Relaxed structures: SrAu2

One point defect at a time was put into SrAu2: Sr vacancy; Au interstitial. The perfect cell has 36 atoms. Its lattice was held, and the atoms relaxed.

A neutral Sr vacancy in SrAu2 (P6/mmm), 36-atom cell, relaxed in PBE (VASP):
{"group": "P6/mmm", "cell": {"a": 9.599, "c": 11.812}, "sites": [["Au", "2d", "1/3", "2/3", 0.5], ["Au", "4h", "1/3", "2/3", 0.1628], ["Au", "6m", 0.1664, 0.3329, 0.5], ["Au", "12o", 0.1669, 0.3338, 0.1687], ["Sr", "2e", 0, 0, 0.3262], ["Sr", "3f", 0, 0.5, 0], ["Sr", "6i", 0, 0.5, 0.3323]]}

A neutral Au interstitial in SrAu2 (P6/mmm), 36-atom cell, relaxed in PBE (VASP):
{"group": "P-6m2", "cell": {"a": 9.599, "c": 11.812}, "sites": [["Au", "1e", "2/3", "1/3", 0], ["Au", "2g", 0, 0, 0.1128], ["Au", "2g", 0, 0, 0.3449], ["Au", "2i", "2/3", "1/3", 0.3539], ["Au", "3j", 0.0061, 0.503, 0], ["Au", "3j", 0.1597, 0.3195, 0], ["Au", "6n", 0.0005, 0.5002, 0.3398], ["Au", "6n", 0.1676, 0.3351, 0.3295], ["Sr", "1d", "1/3", "2/3", 0.5], ["Sr", "2h", "1/3", "2/3", 0.165], ["Sr", "3k", 0.3252, 0.1626, 0.5], ["Sr", "6n", 0.3598, 0.1799, 0.1712]]}
